Relaxed structures: Pb2SeTe

Biaxial strain was applied to Pb2SeTe in the (0001) plane. Positive strain is tensile. Indices refer to the conventional cell of the ordered crystal (R-3m). On the cubic axes of the simpler crystal in which Se and Te aren't told apart, (0001) is of the type {111}. The atoms and the rest of the lattice relaxed, so that the only stress is the imposed one.

Pb2SeTe (R-3m), -1% biaxial strain in the (0001) plane, relaxed in PBE (GPAW):
{"group": "R-3m", "cell": {"a": 4.465, "c": 22.323}, "sites": [["Pb", "6c", 0, 0, 0.2448], ["Se", "3b", 0, 0, 0.5], ["Te", "3a", 0, 0, 0]]}

Pb2SeTe (R-3m), -1% biaxial strain in the (0001) plane, relaxed in r2SCAN (VASP):
{"group": "R-3m", "cell": {"a": 4.45, "c": 22.227}, "sites": [["Pb", "6c", 0, 0, 0.2447], ["Se", "3b", 0, 0, 0.5], ["Te", "3a", 0, 0, 0]]}

Pb2SeTe (R-3m), -0.5% biaxial strain in the (0001) plane, relaxed in PBE (GPAW):
{"group": "R-3m", "cell": {"a": 4.488, "c": 22.211}, "sites": [["Pb", "6c", 0, 0, 0.2447], ["Se", "3b", 0, 0, 0.5], ["Te", "3a", 0, 0, 0]]}

Pb2SeTe (R-3m), -0.5% biaxial strain in the (0001) plane, relaxed in r2SCAN (VASP):
{"group": "R-3m", "cell": {"a": 4.473, "c": 22.113}, "sites": [["Pb", "6c", 0, 0, 0.2446], ["Se", "3b", 0, 0, 0.5], ["Te", "3a", 0, 0, 0]]}

Pb2SeTe (R-3m), +0.5% biaxial strain in the (0001) plane, relaxed in PBE (GPAW):
{"group": "R-3m", "cell": {"a": 4.533, "c": 21.986}, "sites": [["Pb", "6c", 0, 0, 0.2447], ["Se", "3b", 0, 0, 0.5], ["Te", "3a", 0, 0, 0]]}

Pb2SeTe (R-3m), +0.5% biaxial strain in the (0001) plane, relaxed in r2SCAN (VASP):
{"group": "R-3m", "cell": {"a": 4.518, "c": 21.885}, "sites": [["Pb", "6c", 0, 0, 0.2446], ["Se", "3b", 0, 0, 0.5], ["Te", "3a", 0, 0, 0]]}

Pb2SeTe (R-3m), +1% biaxial strain in the (0001) plane, relaxed in PBE (GPAW):
{"group": "R-3m", "cell": {"a": 4.555, "c": 21.874}, "sites": [["Pb", "6c", 0, 0, 0.2446], ["Se", "3b", 0, 0, 0.5], ["Te", "3a", 0, 0, 0]]}

Pb2SeTe (R-3m), +1% biaxial strain in the (0001) plane, relaxed in r2SCAN (VASP):
{"group": "R-3m", "cell": {"a": 4.54, "c": 21.771}, "sites": [["Pb", "6c", 0, 0, 0.2445], ["Se", "3b", 0, 0, 0.5], ["Te", "3a", 0, 0, 0]]}

Pb2SeTe (R-3m), +1% biaxial strain in the (0001) plane, other dimensions held, relaxed in PBE (GPAW):
{"group": "R-3m", "cell": {"a": 4.555, "c": 22.098}, "sites": [["Pb", "6c", 0, 0, 0.2447], ["Se", "3b", 0, 0, 0.5], ["Te", "3a", 0, 0, 0]]}

Pb2SeTe (R-3m), +1% biaxial strain in the (0001) plane, other dimensions held, relaxed in r2SCAN (VASP):
{"group": "R-3m", "cell": {"a": 4.54, "c": 21.999}, "sites": [["Pb", "6c", 0, 0, 0.2446], ["Se", "3b", 0, 0, 0.5], ["Te", "3a", 0, 0, 0]]}
